Magnetic moments of Mn8Hg4B (Fd-3m)

The starting structure is that of Mg8Rh4B (Fd-3m), with Mg replaced by Mn, and Rh replaced by Hg.

VASP relaxed the atoms and the lattice in PBE, with PBE PAW potentials (B, Mn_pv, Hg), a 520 eV cutoff, Gaussian smearing of 0.1 eV and 4×4×4 k-points along the computed cell's own vectors. The spins are collinear and spin–orbit coupling is left out, so no moment has an orbital part. An atom's moment is the part within a sphere round it, so the atoms' moments needn't add up to the cell's. In a test, such moments on V to Ni lay typically 0.2 to 0.4 μB from measured ordered moments.

Computing times, on virtual CPUs of a shared Intel Xeon server
Method | k-points | Work | Runs | Total CPU time
PBE (VASP) | 4×4×4 | 1 cell of 26 atoms, relaxed | 4 | 3.3 h
A total includes any relaxation, mostly from another method's geometry, and further runs for band edges, spin states, other properties or references, whose cells and meshes can differ.

A machine-learned potential finds that the relaxed structure, once disturbed, distorts and gains about 254 meV per atom or more. The PBE formation energy is against the pure elements, each relaxed by the same method, and has no fitted corrections. In a test on known compounds, such values lay typically 0.05 eV per atom from measured enthalpies, and over 0.18 in one case of ten.

Net spin moment of the 26-atom cell: PBE gives 62.50 μB
Formation energy: PBE gives 0.715 eV/atom
Volume: PBE gives 18.22 Å³ per atom

In PBE the state given has parallel spins, and no gap or one of under 0.1 eV. Its spins started with sizes of 4 μB on Mn. The crystal was relaxed from a start with parallel spins. No other order was tried, so the true one is left open. The relaxation kept the symmetry of the atoms and their starting spins. Any distortions of under 0.02 Å were then averaged out.

As the formation energy is positive, the crystal is unstable against its elements in this method.

The crystal is cubic (Fd-3m). Its 26-atom cell in POSCAR format:
Mn8Hg4B
1.0
0 6.187 6.187
6.187 0 6.187
6.187 6.187 0
B Mn Hg
2 16 8
Direct
0.25 0.25 0.25
0 0 0
0.9622 0.9622 0.5378
0.2878 0.7122 0.2878
0.7122 0.2878 0.7122
0.2878 0.2878 0.7122
0.7122 0.2878 0.2878
0.7122 0.7122 0.2878
0.125 0.125 0.625
0.9622 0.5378 0.5378
0.5378 0.9622 0.9622
0.5378 0.9622 0.5378
0.125 0.625 0.125
0.5378 0.5378 0.9622
0.9622 0.5378 0.9622
0.125 0.125 0.125
0.625 0.125 0.125
0.2878 0.7122 0.7122
0.8934 0.8934 0.8934
0.8934 0.3198 0.8934
0.3198 0.8934 0.8934
0.3566 0.3566 0.9302
0.9302 0.3566 0.3566
0.8934 0.8934 0.3198
0.3566 0.9302 0.3566
0.3566 0.3566 0.3566

Spin moments in μB, in the same order of atoms:
PBE: −0.07 −0.07 3.89 3.89 3.89 3.89 3.89 3.89 3.54 3.89 3.89 3.89 3.54 3.89 3.89 3.54 3.54 3.89 −0.05 −0.05 −0.05 −0.05 −0.05 −0.05 −0.05 −0.05